Crystal record: In4PbGe3Te4 (Pm)

In4PbGe3Te4 was derived from InGeTe (R-3m) by replacing 25% of the Ge by Pb in an ordered pattern.

Method
We optimised the atoms and lattice with plane-wave r2SCAN+D3(BJ) in our DFT code, keeping the symmetry. For comparison we relaxed it with rVV10 (our DFT code).

Computing times, on virtual CPUs of a shared AMD EPYC server
Method | k-points | One run
r2SCAN+D3(BJ) (our DFT code) | 8×5×3 | 2.4 min on 2 CPUs
r2SCAN+D3(BJ) (VASP) | 8×5×3 | not given
rVV10 (our DFT code) | 8×5×3 | 1.9 min on 2 CPUs
r2SCAN (our DFT code) | 8×5×3 | 82 s on 2 CPUs
HSE06+D3(BJ) (our DFT code) | 8×5×3 | 1.8 min on 12 CPUs
One run is the wall time to compute the 12-atom cell from scratch, at fixed geometry with those k-points, plus any analysis of its bands, orbitals and charges, which differs between methods.

Structure
The crystal is monoclinic (Pm). Its primitive cell in extended XYZ format, in Å:
12
Lattice="4.2815 0 0 0 7.4385 -0.0032 0 -2.4847 12.366" pbc="T T T"
Pb 0 0 6.575
Ge 2.141 3.707 6.547
Ge 2.141 1.386 5.681
Ge 0 4.819 5.753
In 0 -0.008 9.413
In 2.141 3.704 9.192
In 2.141 1.308 3.069
In 0 4.901 3.135
Te 2.141 6.202 1.812
Te 0 2.493 1.633
Te 0 2.532 10.651
Te 2.141 -1.321 10.716

Stability
Its r2SCAN+D3(BJ) energy of mixing from InGeTe and InPbTe in the R-3m structure is −3 meV/atom.

Properties
Method | Formation energy (eV/atom) | Volume per atom (Å³)
r2SCAN+D3(BJ) | −0.241 | 32.82
rVV10 | −0.135 | 34.45

It has no band gap in r2SCAN+D3(BJ).